Relaxed structures: NbCu2

In NbCu2, every Nb atom was replaced by Mo, Hf or Ta. Each began in the structure of NbCu2, and the atoms and the lattice relaxed within its symmetry.

NbCu2 (I4/mmm), relaxed in BEEF-vdW (VASP):
{"group": "I4/mmm", "cell": {"a": 2.74, "c": 11.428}, "sites": [["Cu", "4e", 0, 0, 0.3233], ["Nb", "2a", 0, 0, 0]]}

TaCu2 (I4/mmm), relaxed in BEEF-vdW (VASP):
{"group": "I4/mmm", "cell": {"a": 2.788, "c": 11.066}, "sites": [["Cu", "4e", 0, 0, 0.3236], ["Ta", "2a", 0, 0, 0]]}

MoCu2 (I4/mmm), held on the lattice of NbCu2, relaxed in r2SCAN (our DFT code):
{"group": "I4/mmm", "cell": {"a": 2.718, "c": 11.119}, "sites": [["Cu", "4e", 0, 0, 0.3259], ["Mo", "2a", 0, 0, 0]]}

MoCu2 (I4/mmm), held on the lattice of NbCu2, relaxed in PBEsol (our DFT code):
{"group": "I4/mmm", "cell": {"a": 2.698, "c": 11.078}, "sites": [["Cu", "4e", 0, 0, 0.3265], ["Mo", "2a", 0, 0, 0]]}
